Relaxed structures: SiGe5N8

A uniaxial stress strained SiGe5N8 along [010]. Positive strain is tensile. Indices refer to the conventional cell of the ordered crystal (Pm). On the hexagonal axes of the simpler crystal in which Ge and Si aren't told apart, [010] is of the type <0001>. The atoms and the rest of the lattice relaxed, so that the only stress is the imposed one.

SiGe5N8 (Pm), +0.8% uniaxial strain along [010], relaxed in PBE (VASP):
{"group": "Pm", "cell": {"a": 8.02, "b": 3.103, "c": 8.037, "beta": 119.88}, "sites": [["Ge", "1a", 0.4015, 0, 0.1745], ["Ge", "1a", 0.7656, 0, 0.5937], ["Ge", "1a", 0.8342, 0, 0.2362], ["Ge", "1b", 0.1719, 0.5, 0.763], ["Ge", "1b", 0.5921, 0.5, 0.8271], ["N", "1a", 0.0288, 0, 0.6933], ["N", "1a", 0.2984, 0, 0.3405], ["N", "1a", 0.6666, 0, 0.3323], ["N", "1a", 0.6673, 0, 0.972], ["N", "1b", 0.3253, 0.5, 0.0288], ["N", "1b", 0.3301, 0.5, 0.6568], ["N", "1b", 0.7006, 0.5, 0.6714], ["N", "1b", 0.9829, 0.5, 0.302], ["Si", "1b", 0.2347, 0.5, 0.4083]]}

SiGe5N8 (Pm), +1.6% uniaxial strain along [010], relaxed in PBE (VASP):
{"group": "Pm", "cell": {"a": 8.007, "b": 3.128, "c": 8.025, "beta": 119.88}, "sites": [["Ge", "1a", 0.401, 0, 0.1744], ["Ge", "1a", 0.7659, 0, 0.594], ["Ge", "1a", 0.8342, 0, 0.2358], ["Ge", "1b", 0.1717, 0.5, 0.7635], ["Ge", "1b", 0.5925, 0.5, 0.8271], ["N", "1a", 0.0296, 0, 0.6943], ["N", "1a", 0.2977, 0, 0.3405], ["N", "1a", 0.6666, 0, 0.3322], ["N", "1a", 0.6675, 0, 0.9712], ["N", "1b", 0.3253, 0.5, 0.0296], ["N", "1b", 0.3301, 0.5, 0.6569], ["N", "1b", 0.7013, 0.5, 0.6713], ["N", "1b", 0.9822, 0.5, 0.3012], ["Si", "1b", 0.2343, 0.5, 0.4081]]}

SiGe5N8 (Pm), +2.4% uniaxial strain along [010], relaxed in PBE (VASP):
{"group": "Pm", "cell": {"a": 7.993, "b": 3.152, "c": 8.013, "beta": 119.87}, "sites": [["Ge", "1a", 0.4006, 0, 0.1744], ["Ge", "1a", 0.7662, 0, 0.5944], ["Ge", "1a", 0.8343, 0, 0.2353], ["Ge", "1b", 0.1716, 0.5, 0.7639], ["Ge", "1b", 0.593, 0.5, 0.8271], ["N", "1a", 0.0304, 0, 0.6953], ["N", "1a", 0.2969, 0, 0.3406], ["N", "1a", 0.6666, 0, 0.3321], ["N", "1a", 0.6677, 0, 0.9703], ["N", "1b", 0.3254, 0.5, 0.0304], ["N", "1b", 0.3301, 0.5, 0.657], ["N", "1b", 0.7021, 0.5, 0.6711], ["N", "1b", 0.9814, 0.5, 0.3004], ["Si", "1b", 0.2339, 0.5, 0.4078]]}

SiGe5N8 (Pm), +2.4% uniaxial strain along [010], other dimensions held, relaxed in PBE (VASP):
{"group": "Pm", "cell": {"a": 8.034, "b": 3.152, "c": 8.049, "beta": 119.89}, "sites": [["Ge", "1a", 0.4009, 0, 0.1752], ["Ge", "1a", 0.767, 0, 0.5944], ["Ge", "1a", 0.8334, 0, 0.2347], ["Ge", "1b", 0.1725, 0.5, 0.7646], ["Ge", "1b", 0.5927, 0.5, 0.8261], ["N", "1a", 0.0309, 0, 0.6959], ["N", "1a", 0.2964, 0, 0.3404], ["N", "1a", 0.6667, 0, 0.3323], ["N", "1a", 0.6675, 0, 0.9698], ["N", "1b", 0.326, 0.5, 0.0308], ["N", "1b", 0.3299, 0.5, 0.6568], ["N", "1b", 0.702, 0.5, 0.6707], ["N", "1b", 0.9811, 0.5, 0.3005], ["Si", "1b", 0.2331, 0.5, 0.4078]]}
